Fe3RuCoNi2 (Amm2)

This crystal was modelled from Fe4CoNi2 (Fmm2; itself made from Fe by substitution) by replacing 25% of the Fe by Ru in an ordered pattern.

Method
The DFT code relaxed the cell in r2SCAN, with the DFT code's soft PAW datasets, plane waves to 500 eV, Gaussian smearing of 0.1 eV. A copy was also relaxed with PBEsol and the machine-learned potential PET-OMat-S.

Computing times, on virtual CPUs of a shared AMD EPYC server
Method | k-points | One run
r2SCAN | 11×8×8 | 2.8 min on 8 CPUs
PBEsol | 11×8×8 | 2.9 min on 4 CPUs
PET-OMat-S | n/a | under 1 s on 1 CPU
One run is the wall time to compute the 14-atom cell from scratch, at fixed geometry with those k-points, plus any analysis of its bands, orbitals and charges, which differs between methods.

r2SCAN tends to overstate a metal's moments. The density of states is a broadened average over interpolated bands, and can be 20% or more from the value at the Fermi level itself. The spins were started parallel, and another order may lie lower.

Structure
The crystal is orthorhombic (Amm2). Its primitive cell in extended XYZ format, in Å:
14
Lattice="1.7148 2.3681 0 3.2621 -2.3622 0 1.631 -1.1811 -14.0162" pbc="T T T"
Fe 3.262 -2.362 -12.163
Fe 2.488 0.003 -12.11
Fe 1.631 -1.181 -10.044
Fe 3.262 -2.362 -7.953
Fe 2.488 0.003 -7.956
Fe 2.488 0.003 -3.956
Ru 4.119 -1.178 -10.054
Ru 3.262 -2.362 -3.912
Co 4.119 -1.178 -6.01
Co 1.631 -1.181 -5.968
Ni 1.631 -1.181 -14.013
Ni 2.488 0.003 -0.083
Ni 4.119 -1.178 -1.875
Ni 1.631 -1.181 -2.016

Stability
At 0 K, PET-OMat-S finds it unstable, with imaginary vibration at the zone centre (down to 50i cm⁻¹).

Properties
Method | Formation energy (eV/atom) | Spin moment per atom (μB) | Volume per atom (Å³) | Density of states within 0.4 eV of E_F (states/eV per atom)
r2SCAN | 0.013 | 1.86 | 11.79 | 0.79
PBEsol | 0.116 | 1.58 | 11.33 | 1.25
PET-OMat-S | 0.091 | n/a | 11.83 | n/a

It has no band gap in r2SCAN, and the states at the Fermi level are mainly Ni d and Fe d.